HfNbWC2 (R3m)

HfNbWC2 was derived from HfTiWC2 (R3m; itself made from Ta2VC2 by substitution) by replacing Ti by Nb.

How was it computed?
r2SCAN: meta-GGA DFT, gave the structure
PBEsol: plane-wave DFT, relaxed for itself

Computing times, on virtual CPUs of a shared AMD EPYC server
Method | k-points | One run
r2SCAN | 13×13×13 | 52 s on 1 CPU
PBEsol | 13×13×13 | 54 s on 1 CPU
HSEsol | 11×11×11 | 41 s on 8 CPUs
HSE06 | 11×11×11 | 42 s on 8 CPUs
PBEsol+DMFT (w2dynamics) | 14×14×14 | not given
One run is the wall time to compute the 5-atom cell from scratch, at fixed geometry with those k-points, plus any analysis of its bands, orbitals and charges, which differs between methods. DMFT's k-points and times are for primitive cells, which can have fewer atoms, and one run covers its bands and all the iterations of its loop.

The formation energy's elemental references include diamond-cubic C. The plasma energy is the unscreened one, from the bands' slopes on the Fermi surface, which was sampled on a fine grid of its own, and not on the k-mesh. It is not the plasmon's energy, which is shifted by transitions between bands. Among metals that have been measured, Drude fits to optical data mostly come within 10% of such values for simple and noble metals. They are up to about 40% lower for transition metals and their compounds, and lower still for strongly correlated ones. The mean over directions is a root mean square. Spin-orbit coupling can matter with Hf and W: in tests on metals with 5d elements, it lowered the plasma energy by 5% typically and 17% at most. The product ρλ of resistivity and mean free path follows from the Fermi surface alone, which was sampled on a fine grid of its own, and not on the k-mesh. It assumes one mean free path λ for all electrons, and gives neither ρ nor λ by itself. The smaller it is, the less resistivity a thin film's or wire's surfaces add. As a guide to real films it is rough: among metals that have been measured, fits to resistivity against thickness match it for some, and are larger for most, at times tenfold. The mean over directions is a harmonic one. Spin-orbit coupling can matter with Hf and W: in tests on W and Pt, it raised ρλ by 10 to 25%.

What does the calculation predict?
Property | r2SCAN | PBEsol
Formation energy (eV/atom) | −0.600 | −0.559
Volume per atom (Å³) | 12.99 | 12.75
Drude plasma energy (mean over directions), in eV | 4.37 | 4.28
Resistivity times mean free path, ρλ (mean over directions), in 10⁻¹⁶ Ω m² | 16.24 | 16.06

It has no band gap in r2SCAN, and the states at the Fermi level are mainly W d and Hf d. It has none in HSEsol or HSE06 either. Dynamical mean-field theory (PBEsol+DMFT in w2dynamics; U = 3 eV and J = 0.48 eV on Nb d) describes the paramagnet at 600 K. Such results depend on U and J. The paramagnet is a Fermi liquid. It has a mass enhancement of 1.0 and no large unscreened d moment.

What is known of its stability?
At 0 K, PBEsol finds no imaginary vibration in a supercell of 625 atoms.

Where are the atoms?
data_HfNbWC2
_symmetry_space_group_name_H-M 'R3m'
_symmetry_Int_Tables_number 160
_cell_length_a 3.175
_cell_length_b 3.175
_cell_length_c 22.313
_cell_angle_alpha 90
_cell_angle_beta 90
_cell_angle_gamma 120
loop_
_atom_site_label
_atom_site_fract_x
_atom_site_fract_y
_atom_site_fract_z
C1 0 0 0.6049
C2 0 0 0.3906
Nb1 0 0 0.9983
Hf1 0 0 0.7812
W1 0 0 0.225